W3Re7 (P3m1)

This crystal was derived from Mo3Re7 (P3m1; itself made from Re by substitution) by replacing Mo by Ta, then replacing Ta by W.

How was it computed?
VASP relaxed the cell in r2SCAN, with PBE PAW potentials (W_sv, Re), a 500 eV cutoff, Gaussian smearing of 0.1 eV. A copy was also relaxed with PBEsol (GPAW).

Computing times, on virtual CPUs of a shared Intel Xeon server
Method | k-points | One run
r2SCAN (VASP) | 14×14×2 | not given
r2SCAN (GPAW) | 14×14×2 | 6.8 min on 8 CPUs
PBEsol (GPAW) | 14×14×2 | 2.1 min on 8 CPUs
One run is the wall time to compute the 10-atom cell from scratch, at fixed geometry with those k-points, plus any analysis of its bands, orbitals and charges, which differs between methods.

A machine-learned potential finds that this structure, once disturbed, distorts and gains at least 60 meV per atom. The density of states is a broadened average over interpolated bands, and can be 20% or more from the value at the Fermi level itself.

Where are the atoms?
The crystal is trigonal (P3m1). Its primitive cell in JSON:
{"lattice_angstrom": [[2.7635, 0.0, 0.0], [-1.3818, 2.3933, 0.0], [0.0, 0.0, 22.9633]], "species": ["W", "W", "W", "Re", "Re", "Re", "Re", "Re", "Re", "Re"], "fractional": [[0.3333, 0.6667, 0.0455], [0.3333, 0.6667, 0.2481], [0.6667, 0.3333, 0.3557], [0.6667, 0.3333, 0.1472], [0.3333, 0.6667, 0.4591], [0.6667, 0.3333, 0.5532], [0.3333, 0.6667, 0.6533], [0.6667, 0.3333, 0.7478], [0.3333, 0.6667, 0.848], [0.6667, 0.3333, 0.942]]}

What is known of its stability?
At 0 K, the machine-learned potential MACE-MPA-0 finds it unstable, with imaginary vibration at the zone centre (down to 34i cm⁻¹). In r2SCAN it is unstable against its elements.

What does the calculation predict?
Property | Method and value
Formation energy (eV/atom) | r2SCAN gives 0.184, PBEsol gives 0.161
Volume per atom (Å³) | r2SCAN gives 15.19, PBEsol gives 14.98
Density of states at E_F (states/eV per atom) | r2SCAN gives 0.87, PBEsol gives 0.94

It has no band gap in r2SCAN, and the states at the Fermi level are mainly Re d and W d.